Crystal record: TaW5Pt2 (P-4m2)

TaW5Pt2 was modelled from Nb3Pt (Pm-3n) by replacing Nb by W, then replacing 16.7% of the W by Ta in an ordered pattern.

We optimised the atoms and lattice with plane-wave r2SCAN in VASP, keeping the symmetry. We then ran the hybrid HSE06 (VASP) on the result. For comparison we relaxed it with the machine-learned potential PET-OMAD-S and BEEF-vdW (VASP).

Computing times, on virtual CPUs of a shared Intel Xeon server
Method | k-points | One run
r2SCAN (VASP) | 8×8×8 | not given
r2SCAN (GPAW) | 8×8×8 | 3.8 min on 8 CPUs
BEEF-vdW (VASP) | 8×8×8 | not given
HSE06 (VASP) | 6×6×6 | not given
PET-OMAD-S | n/a | under 1 s on 1 CPU
One run is the wall time to compute the 8-atom cell from scratch, at fixed geometry with those k-points, plus any analysis of its bands, orbitals and charges, which differs between methods. HSE06 (VASP) takes its exact exchange from every second k-point along each axis.

HSE06 tends to make a metal's bands too wide and its moments too large, so a GGA is often nearer to measurement. BEEF-vdW is a GGA with nonlocal correlation for dispersion forces, fitted with surface chemistry in mind. The density of states is a broadened average over interpolated bands, and can be 20% or more from the value at the Fermi level itself.

data_TaW5Pt2
_symmetry_space_group_name_H-M 'P-4m2'
_symmetry_Int_Tables_number 115
_cell_length_a 5.036
_cell_length_b 5.036
_cell_length_c 5.051
_cell_angle_alpha 90
_cell_angle_beta 90
_cell_angle_gamma 90
loop_
_atom_site_label
_atom_site_fract_x
_atom_site_fract_y
_atom_site_fract_z
Ta1 0 0 0
W1 0 0 0.5
W2 0.5 0.2496 0.2616
Pt1 0 0.5 0.2381

Property | r2SCAN | HSE06 | PET-OMAD-S | BEEF-vdW
Formation energy (eV/atom) | −0.046 | n/a | −0.072 | −0.019
Volume per atom (Å³) | 16.01 | n/a | 15.72 | 16.31
Bulk modulus (GPa) | n/a | n/a | 286 | n/a
Density of states within 0.4 eV of E_F (states/eV per atom) | 0.90 | 0.67 | n/a | 0.98

It has no band gap in r2SCAN, and the states at the Fermi level are mainly W d and Pt d. It has none in HSE06 either.

At 0 K, PET-OMAD-S finds no imaginary vibration in a supercell of 64 atoms. Its r2SCAN energy of mixing from W3Pt and Ta3Pt in the Pm-3n structure is −4 meV/atom.